Relaxed structures: VSe2

In VSe2, one V atom in 9 was replaced by La, Ce or Er. All runs used one cell of 27 atoms, in which the atoms and the lattice relaxed.

La substituting for V in VSe2 (P-3m1), 1 in 9, spin-polarized, relaxed in r2SCAN+D3(BJ):
{"group": "R3m", "cell": {"a": 10.62, "c": 17.802}, "sites": [["La", "3a", 0, 0, 0.9563], ["Se", "9b", 0.0426, 0.5213, 0.5745], ["Se", "9b", 0.1071, 0.2142, 0.251], ["Se", "9b", 0.1086, 0.5543, 0.2566], ["Se", "9b", 0.2188, 0.4376, 0.7381], ["Se", "9b", 0.2199, 0.11, 0.4259], ["Se", "9b", 0.2205, 0.1102, 0.7536], ["V", "3a", 0, 0, 0.3412], ["V", "3a", 0, 0, 0.6598], ["V", "18c", 0.0051, 0.319, 0.3389]]}

La substituting for V in VSe2 (P-3m1), 1 in 9, spin-polarized, relaxed in rVV10:
{"group": "R3m", "cell": {"a": 10.779, "c": 18.009}, "sites": [["La", "3a", 0, 0, 0.9707], ["Se", "9b", 0.0527, 0.5263, 0.5752], ["Se", "9b", 0.1073, 0.2146, 0.2491], ["Se", "9b", 0.109, 0.5545, 0.255], ["Se", "9b", 0.2133, 0.4267, 0.7423], ["Se", "9b", 0.2186, 0.1093, 0.4253], ["Se", "9b", 0.2201, 0.11, 0.7521], ["V", "3a", 0, 0, 0.3387], ["V", "3a", 0, 0, 0.656], ["V", "18c", 0.0058, 0.3168, 0.338]]}

La substituting for V in VSe2 (P-3m1), 1 in 9, spin-polarized, relaxed in HSE06+D3(BJ) (doubtful):
{"group": "R3m", "cell": {"a": 10.336, "c": 17.593}, "sites": [["La", "3a", 0, 0, 0.9183], ["Se", "9b", 0.0078, 0.5039, 0.5725], ["Se", "9b", 0.1066, 0.2132, 0.2471], ["Se", "9b", 0.1093, 0.5547, 0.2537], ["Se", "9b", 0.1999, 0.1, 0.0697], ["Se", "9b", 0.2195, 0.1097, 0.7659], ["Se", "9b", 0.222, 0.4439, 0.0919], ["V", "3a", 0, 0, 0.3449], ["V", "3a", 0, 0, 0.6732], ["V", "18c", 0.0123, 0.3397, 0.344]]}
